Relaxed structures: GaB2N3

In GaB2N3, every N atom was replaced by P, As or Sb. Each began in the structure of GaB2N3, and the atoms and the lattice relaxed within its symmetry.

GaB2N3 (P3m1), relaxed in r2SCAN (VASP) (doubtful: the result may have an error that comes from the set-up or the analysis):
{"group": "P3m1", "cell": {"a": 2.767, "c": 13.879}, "sites": [["B", "1b", "1/3", "2/3", 0.5043], ["B", "1b", "1/3", "2/3", 0.8054], ["B", "1c", "2/3", "1/3", 0.3541], ["B", "1c", "2/3", "1/3", 0.6547], ["Ga", "1b", "1/3", "2/3", 0.1825], ["Ga", "1c", "2/3", "1/3", 0.9827], ["N", "1b", "1/3", "2/3", 0.0469], ["N", "1b", "1/3", "2/3", 0.3933], ["N", "1b", "1/3", "2/3", 0.6938], ["N", "1c", "2/3", "1/3", 0.2457], ["N", "1c", "2/3", "1/3", 0.5435], ["N", "1c", "2/3", "1/3", 0.8431]]}

GaB2N3 (P3m1), relaxed in PBEsol (VASP) (doubtful: the result may have an error that comes from the set-up or the analysis):
{"group": "P3m1", "cell": {"a": 2.756, "c": 13.866}, "sites": [["B", "1b", "1/3", "2/3", 0.5047], ["B", "1b", "1/3", "2/3", 0.8056], ["B", "1c", "2/3", "1/3", 0.3546], ["B", "1c", "2/3", "1/3", 0.6549], ["Ga", "1b", "1/3", "2/3", 0.1822], ["Ga", "1c", "2/3", "1/3", 0.9823], ["N", "1b", "1/3", "2/3", 0.0468], ["N", "1b", "1/3", "2/3", 0.3933], ["N", "1b", "1/3", "2/3", 0.6936], ["N", "1c", "2/3", "1/3", 0.2459], ["N", "1c", "2/3", "1/3", 0.5435], ["N", "1c", "2/3", "1/3", 0.8427]]}

GaB2N3 (P3m1), relaxed in LDA (SIESTA) (doubtful: the result may have an error that comes from the set-up or the analysis):
{"group": "P3m1", "cell": {"a": 2.743, "c": 13.817}, "sites": [["B", "1b", "1/3", "2/3", 0.5049], ["B", "1b", "1/3", "2/3", 0.8057], ["B", "1c", "2/3", "1/3", 0.355], ["B", "1c", "2/3", "1/3", 0.6552], ["Ga", "1b", "1/3", "2/3", 0.182], ["Ga", "1c", "2/3", "1/3", 0.9821], ["N", "1b", "1/3", "2/3", 0.0466], ["N", "1b", "1/3", "2/3", 0.3933], ["N", "1b", "1/3", "2/3", 0.6935], ["N", "1c", "2/3", "1/3", 0.2458], ["N", "1c", "2/3", "1/3", 0.5434], ["N", "1c", "2/3", "1/3", 0.8426]]}

GaB2P3 (P3m1), relaxed in r2SCAN (VASP) (doubtful: the result may have an error that comes from the set-up or the analysis):
{"group": "P3m1", "cell": {"a": 3.389, "c": 17.208}, "sites": [["B", "1b", "1/3", "2/3", 0.5055], ["B", "1b", "1/3", "2/3", 0.8117], ["B", "1c", "2/3", "1/3", 0.3529], ["B", "1c", "2/3", "1/3", 0.6585], ["Ga", "1b", "1/3", "2/3", 0.1778], ["Ga", "1c", "2/3", "1/3", 0.9838], ["P", "1b", "1/3", "2/3", 0.0445], ["P", "1b", "1/3", "2/3", 0.3899], ["P", "1b", "1/3", "2/3", 0.6958], ["P", "1c", "2/3", "1/3", 0.2384], ["P", "1c", "2/3", "1/3", 0.5429], ["P", "1c", "2/3", "1/3", 0.8482]]}

GaB2P3 (P3m1), relaxed in PBEsol (VASP) (doubtful: the result may have an error that comes from the set-up or the analysis):
{"group": "P3m1", "cell": {"a": 3.37, "c": 17.165}, "sites": [["B", "1b", "1/3", "2/3", 0.5064], ["B", "1b", "1/3", "2/3", 0.811], ["B", "1c", "2/3", "1/3", 0.3543], ["B", "1c", "2/3", "1/3", 0.6586], ["Ga", "1b", "1/3", "2/3", 0.1775], ["Ga", "1c", "2/3", "1/3", 0.9821], ["P", "1b", "1/3", "2/3", 0.0445], ["P", "1b", "1/3", "2/3", 0.3908], ["P", "1b", "1/3", "2/3", 0.6951], ["P", "1c", "2/3", "1/3", 0.2398], ["P", "1c", "2/3", "1/3", 0.543], ["P", "1c", "2/3", "1/3", 0.8467]]}

GaB2P3 (P3m1), relaxed in LDA (SIESTA) (doubtful: the result may have an error that comes from the set-up or the analysis):
{"group": "P3m1", "cell": {"a": 3.366, "c": 17.134}, "sites": [["B", "1b", "1/3", "2/3", 0.5064], ["B", "1b", "1/3", "2/3", 0.8115], ["B", "1c", "2/3", "1/3", 0.354], ["B", "1c", "2/3", "1/3", 0.6589], ["Ga", "1b", "1/3", "2/3", 0.1775], ["Ga", "1c", "2/3", "1/3", 0.9823], ["P", "1b", "1/3", "2/3", 0.0443], ["P", "1b", "1/3", "2/3", 0.3905], ["P", "1b", "1/3", "2/3", 0.6953], ["P", "1c", "2/3", "1/3", 0.2393], ["P", "1c", "2/3", "1/3", 0.543], ["P", "1c", "2/3", "1/3", 0.8471]]}

GaB2As3 (P3m1), relaxed in LDA (SIESTA) (doubtful: the result may have an error that comes from the set-up or the analysis):
{"group": "P3m1", "cell": {"a": 3.548, "c": 17.941}, "sites": [["As", "1b", "1/3", "2/3", 0.0442], ["As", "1b", "1/3", "2/3", 0.3889], ["As", "1b", "1/3", "2/3", 0.6963], ["As", "1c", "2/3", "1/3", 0.2365], ["As", "1c", "2/3", "1/3", 0.5426], ["As", "1c", "2/3", "1/3", 0.8498], ["B", "1b", "1/3", "2/3", 0.5055], ["B", "1b", "1/3", "2/3", 0.8132], ["B", "1c", "2/3", "1/3", 0.3519], ["B", "1c", "2/3", "1/3", 0.6592], ["Ga", "1b", "1/3", "2/3", 0.1771], ["Ga", "1c", "2/3", "1/3", 0.9847]]}

GaB2Sb3 (P3m1), relaxed in r2SCAN (VASP) (doubtful: the result may have an error that comes from the set-up or the analysis):
{"group": "P3m1", "cell": {"a": 3.889, "c": 19.596}, "sites": [["B", "1b", "1/3", "2/3", 0.5056], ["B", "1b", "1/3", "2/3", 0.8145], ["B", "1c", "2/3", "1/3", 0.3513], ["B", "1c", "2/3", "1/3", 0.66], ["Ga", "1b", "1/3", "2/3", 0.1762], ["Ga", "1c", "2/3", "1/3", 0.9855], ["Sb", "1b", "1/3", "2/3", 0.0437], ["Sb", "1b", "1/3", "2/3", 0.3882], ["Sb", "1b", "1/3", "2/3", 0.6968], ["Sb", "1c", "2/3", "1/3", 0.2342], ["Sb", "1c", "2/3", "1/3", 0.5426], ["Sb", "1c", "2/3", "1/3", 0.8514]]}

GaB2Sb3 (P3m1), relaxed in PBEsol (VASP) (doubtful: the result may have an error that comes from the set-up or the analysis):
{"group": "P3m1", "cell": {"a": 3.858, "c": 19.55}, "sites": [["B", "1b", "1/3", "2/3", 0.5065], ["B", "1b", "1/3", "2/3", 0.8134], ["B", "1c", "2/3", "1/3", 0.353], ["B", "1c", "2/3", "1/3", 0.66], ["Ga", "1b", "1/3", "2/3", 0.1759], ["Ga", "1c", "2/3", "1/3", 0.9833], ["Sb", "1b", "1/3", "2/3", 0.044], ["Sb", "1b", "1/3", "2/3", 0.3895], ["Sb", "1b", "1/3", "2/3", 0.6959], ["Sb", "1c", "2/3", "1/3", 0.2364], ["Sb", "1c", "2/3", "1/3", 0.5428], ["Sb", "1c", "2/3", "1/3", 0.8493]]}

GaB2Sb3 (P3m1), relaxed in LDA (SIESTA) (doubtful: the result may have an error that comes from the set-up or the analysis):
{"group": "P3m1", "cell": {"a": 3.856, "c": 19.459}, "sites": [["B", "1b", "1/3", "2/3", 0.5061], ["B", "1b", "1/3", "2/3", 0.8142], ["B", "1c", "2/3", "1/3", 0.3521], ["B", "1c", "2/3", "1/3", 0.6601], ["Ga", "1b", "1/3", "2/3", 0.1759], ["Ga", "1c", "2/3", "1/3", 0.9843], ["Sb", "1b", "1/3", "2/3", 0.0438], ["Sb", "1b", "1/3", "2/3", 0.3887], ["Sb", "1b", "1/3", "2/3", 0.6964], ["Sb", "1c", "2/3", "1/3", 0.2352], ["Sb", "1c", "2/3", "1/3", 0.5427], ["Sb", "1c", "2/3", "1/3", 0.8505]]}
